Relaxed structures: MoVS3Se

In MoVS3Se, one V atom in 4 was replaced by Sc, Ga or Nb. All runs used one cell of 24 atoms, in which the atoms and the lattice relaxed.

Sc substituting for V in MoVS3Se (P3m1), 1 in 4, spin-polarized, relaxed in PBE+D3(BJ) (GPAW):
{"group": "P3m1", "cell": {"a": 6.418, "c": 12.089}, "sites": [["Mo", "1b", "1/3", "2/3", 0.754], ["Mo", "3d", 0.3334, 0.1667, 0.7542], ["S", "1a", 0, 0, 0.6263], ["S", "1a", 0, 0, 0.8819], ["S", "1b", "1/3", "2/3", 0.1273], ["S", "3d", 0, 0.5, 0.6263], ["S", "3d", 0.0006, 0.5003, 0.8819], ["S", "3d", 0.3554, 0.1777, 0.1153], ["Sc", "1a", 0, 0, 0.2298], ["Se", "1b", "1/3", "2/3", 0.3752], ["Se", "3d", 0.3435, 0.1717, 0.3826], ["V", "3d", 0.5056, 0.0112, 0.2415]]}

Ga substituting for V in MoVS3Se (P3m1), 1 in 4, spin-polarized, relaxed in PBE+D3(BJ) (GPAW):
{"group": "P3m1", "cell": {"a": 6.392, "c": 12.12}, "sites": [["Ga", "1a", 0, 0, 0.2304], ["Mo", "1b", "1/3", "2/3", 0.7551], ["Mo", "3d", 0.3334, 0.1667, 0.7549], ["S", "1a", 0, 0, 0.6269], ["S", "1a", 0, 0, 0.8827], ["S", "1b", "1/3", "2/3", 0.123], ["S", "3d", 0.0001, 0.5, 0.8828], ["S", "3d", 0.0005, 0.5002, 0.627], ["S", "3d", 0.3471, 0.1736, 0.1166], ["Se", "1b", "1/3", "2/3", 0.3743], ["Se", "3d", 0.3485, 0.1742, 0.3821], ["V", "3d", 0.5024, 0.0048, 0.2392]]}

Nb substituting for V in MoVS3Se (P3m1), 1 in 4, spin-polarized, relaxed in PBE+D3(BJ) (GPAW):
{"group": "P3m1", "cell": {"a": 6.393, "c": 12.094}, "sites": [["Mo", "1b", "1/3", "2/3", 0.7542], ["Mo", "3d", 0.3334, 0.1667, 0.7541], ["Nb", "1a", 0, 0, 0.2386], ["S", "1a", 0, 0, 0.6257], ["S", "1a", 0, 0, 0.8821], ["S", "1b", "1/3", "2/3", 0.1222], ["S", "3d", 0, 0.5, 0.8821], ["S", "3d", 0.0003, 0.5001, 0.6259], ["S", "3d", 0.3439, 0.172, 0.1171], ["Se", "1b", "1/3", "2/3", 0.3768], ["Se", "3d", 0.3417, 0.1708, 0.381], ["V", "3d", 0.5007, 0.0013, 0.2398]]}
